Ge2STe2Se (Cm)

This crystal was built from Ge2SSe3 (Cm) by replacing 66.7% of the Se by Te in an ordered pattern.

We optimised the atoms and lattice with plane-wave rVV10 in the DFT code, keeping the symmetry. For comparison we relaxed it with r2SCAN+D3(BJ).

Computing times, on virtual CPUs of a shared AMD EPYC server
Method | k-points | One run
rVV10 | 7×7×7 | 93 s on 1 CPU
r2SCAN+D3(BJ) | 7×7×7 | 94 s on 1 CPU
One run is the wall time to compute the 6-atom cell from scratch, at fixed geometry with those k-points, plus any analysis of its bands, orbitals and charges, which differs between methods.

Spin-orbit coupling is left out of the properties listed below, though the crystal holds Te. The formation energy's elemental references include the S8 molecule. The density of states is a broadened average over interpolated bands, and can be 20% or more from the value at the Fermi level itself. The geometry comes from the rVV10 functional, which tends to make lattice constants too large, by up to about 3%.

Method | Band gap (eV) | Formation energy (eV/atom) | Volume per atom (Å³) | Density of states within 0.4 eV of E_F (states/eV per atom)
rVV10 | 0.00 | −0.085 | 31.77 | 0.41
r2SCAN+D3(BJ) | 0.52 | −0.151 | 32.23 | n/a

It has no band gap in rVV10.

At 0 K, rVV10 finds almost no stiffness against one strain. Its rVV10 energy of mixing from Ge2SSe3 and Ge2STe3 in the Cm structure is +6 meV/atom.

{"space_group": "Cm (No. 8)", "abc_angstrom": [11.481, 6.329, 6.156], "angles": [90, 121.55, 90], "sites": [["S", "2a", 0.1231, 0, 0.3184], ["Ge", "4b", 0.0025, 0.2472, 0.0038], ["Te", "2a", 0.8639, 0, 0.6022], ["Se", "2a", 0.6389, 0, 0.9263], ["Te", "2a", 0.3651, 0, 0.1328]]}